Ni7Mg (Fm-3m)

Ni7Mg was built from Ni7Zn (Fm-3m) by replacing Zn by Mg.

How was it computed?
We optimised the atoms and lattice with plane-wave PBEsol in VASP, keeping the symmetry. For comparison we relaxed it with the machine-learned potential MACE-MPA-0, r2SCAN (VASP) and TM (VASP).

Computing times, on virtual CPUs of a shared Intel Xeon server
Method | k-points | One run
PBEsol (VASP) | 9×9×9 | not given
r2SCAN (VASP) | 9×9×9 | not given
TM (VASP) | 9×9×9 | not given
MACE-MPA-0 | n/a | under 1 s on 1 CPU
PBEsol+DMFT (w2dynamics) | 14×14×14 | 13 min on 8 CPUs
One run is the wall time to compute the 8-atom cell from scratch, at fixed geometry with those k-points, plus any analysis of its bands, orbitals and charges, which differs between methods. DMFT's k-points and times are for primitive cells, which can have fewer atoms, and one run covers its bands and all the iterations of its loop.

TM is Tao and Mo's meta-GGA, which comes from an expansion of the density matrix. The density of states is a broadened average over interpolated bands, and can be 20% or more from the value at the Fermi level itself. Bulk Ni7Mg was computed with parallel spins. At its relaxed geometry under PBEsol, the lower of two antiparallel starts ends about 20 meV per magnetic atom higher, and no other order was tried.

What does the calculation predict?
Property | PBEsol | MACE-MPA-0 | r2SCAN | TM
Formation energy (eV/atom) | −0.020 | −0.020 | n/a | 0.000
Spin moment per atom (μB) | 0.37 | n/a | 0.52 | 0.41
Volume per atom (Å³) | 10.90 | 11.42 | n/a | 10.91
Bulk modulus (GPa) | 190 | 161 | n/a | n/a
Density of states at E_F (states/eV per atom) | 1.26 | n/a | 0.98 | 1.10
Shear modulus (GPa) | 87 | 72 | n/a | n/a
Debye temperature from elasticity (K) | 487 | 445 | n/a | n/a

It has no band gap in PBEsol, and the states at the Fermi level are mainly Ni d. Dynamical mean-field theory (PBEsol+DMFT in w2dynamics; U = 8.5 eV and J = 0.93 eV on Ni d) describes the paramagnet at 600 K. Such results depend on U and J. The paramagnet is a Fermi liquid. It has a mass enhancement of 2.1 and no large unscreened d moment.

What is known of its stability?
At 0 K, MACE-MPA-0 finds no imaginary vibration in a supercell of 64 atoms.

Where are the atoms?
{"space_group": "Fm-3m (No. 225)", "abc_angstrom": [7.038, 7.038, 7.038], "angles": [90, 90, 90], "sites": [["Ni", "4a", 0, 0, 0], ["Ni", "24d", 0, 0.25, 0.25], ["Mg", "4b", 0, 0, 0.5]]}